Crystal record: Rb2Au2I3Cl3 (P1)

Rb2Au2I3Cl3 was derived from RbAuI3 (C2/m) by replacing 50% of the I by Cl in an ordered pattern.

How was it computed?
The geometry is from r2SCAN (VASP, 450 eV cutoff). Single-point runs followed with the hybrid HSE06@PBE (GPAW).

Computing times, on virtual CPUs of a shared Intel Xeon server
Method | k-points | One run
r2SCAN (VASP) | 4×4×4 | not given
r2SCAN (GPAW) | 4×4×4 | 19 min on 8 CPUs
revTPSS (VASP) | 4×4×4 | not given
HSE06@PBE (GPAW) | 2×2×2 | 3.1 min on 2 CPUs
One run is the wall time to compute the 10-atom cell from scratch, at fixed geometry with those k-points, plus any analysis of its bands, orbitals and charges, which differs between methods.

Spin-orbit coupling is left out of the properties listed below, though the crystal holds I. The formation energy's elemental references include the I2 molecule.

Where are the atoms?
data_Rb2Au2I3Cl3
_symmetry_space_group_name_H-M 'P1'
_symmetry_Int_Tables_number 1
_cell_length_a 7.519
_cell_length_b 7.563
_cell_length_c 8.324
_cell_angle_alpha 67.14
_cell_angle_beta 63.29
_cell_angle_gamma 61.13
loop_
_atom_site_label
_atom_site_fract_x
_atom_site_fract_y
_atom_site_fract_z
Rb1 0.7422 0.6822 0.7877
Rb2 0.203 0.2898 0.2346
Cl1 0.7947 0.302 0.6313
Cl2 0.7812 0.2745 0.1438
Cl3 0.2325 0.7219 0.8538
I1 0.2836 0.2001 0.7737
I2 0.7262 0.809 0.2112
I3 0.2115 0.7201 0.3643
Au1 0.0077 0.0009 0.9951
Au2 0.5174 0.4995 0.5044

What does the calculation predict?
Method | Band gap (eV) | Formation energy (eV/atom) | Volume per atom (Å³) | Harmonic-mean electron mass (m_e)
r2SCAN | 0.44 | −1.066 | 36.13 | 0.153
HSE06@PBE | 0.76 | n/a | n/a | n/a

In r2SCAN the gap is indirect; the valence edge is mainly I p and Au d; the conduction edge is mainly Au d and I p. PBEsol in the program VASP disagrees on the band gap, giving 0.13 eV.

What is known of its stability?
At 0 K, the machine-learned potential PET-OMat-S+D3(BJ) finds a vibration that is very soft or unstable. Its r2SCAN energy of mixing from RbAuI3 and RbAuCl3 in the C2/m structure is +7 meV/atom.